MgHg2Zn2S5 (I-4m2)

MgHg2Zn2S5 was derived from MgHg2Zn2Te5 (I-4m2; itself made from MgHg4Te5 by substitution) by replacing Te by S.

How was it computed?
HSE06: hybrid DFT, gave the structure
r2SCAN: meta-GGA DFT, relaxed for itself
PET-MAD-S 1.6: machine-learned potential, relaxed for itself

Computing times, on virtual CPUs of a shared AMD EPYC server
Method | k-points | One run
HSE06 | 4×4×4 | 99 s on 2 CPUs
r2SCAN | 7×7×7 | 93 s on 1 CPU
PET-MAD-S 1.6 | n/a | under 1 s on 1 CPU
One run is the wall time to compute the 10-atom cell from scratch, at fixed geometry with those k-points, plus any analysis of its bands, orbitals and charges, which differs between methods. Semilocal runs correct the energies, forces and stresses of HSE06 for a coarse k-mesh, and a single run's time leaves them out.

Spin-orbit coupling is left out of the properties listed below, though the crystal holds Hg. The formation energy's elemental references include the S8 molecule. The HSE06 k-mesh is coarse, which can put its gap about 0.05 eV off.

Where are the atoms?
The crystal is tetragonal (I-4m2). Its primitive cell in POSCAR format:
MgHg2Zn2S5
1.0
0 -3.9938 0
-3.9938 0 0
1.9969 -1.9969 -14.2878
Mg Zn S Hg
1 2 5 2
Direct
0.5 0.5 0
0.9053 0.0947 0.1895
0.0947 0.9053 0.8105
0.25 0.25 0.5
0.6395 0.8605 0.7211
0.0495 0.4505 0.901
0.4505 0.0495 0.099
0.8605 0.6395 0.2789
0.3052 0.6948 0.3896
0.6948 0.3052 0.6104

Mg has 4 S at 2.45 Å; Zn has 4 S at 2.37 to 2.38 Å; Hg has 4 S at 2.55 Å.

What does the calculation predict?
Property | HSE06 | r2SCAN | PET-MAD-S 1.6
Band gap (eV) | 1.69 | 1.10 | n/a
Formation energy (eV/atom) | −0.787 | −0.804 | −0.817
Volume per atom (Å³) | 22.79 | 22.62 | 22.66
Bulk modulus (GPa) | n/a | n/a | 63
Harmonic-mean electron mass (m_e) | n/a | 0.164 | n/a
Harmonic-mean hole mass (m_e) | n/a | 0.42 | n/a

In HSE06 the gap is direct.

What is known of its stability?
At 0 K, HSE06 finds no imaginary vibration at the zone centre, though PBEsol in a DFT program finds a vibration that is very soft or unstable.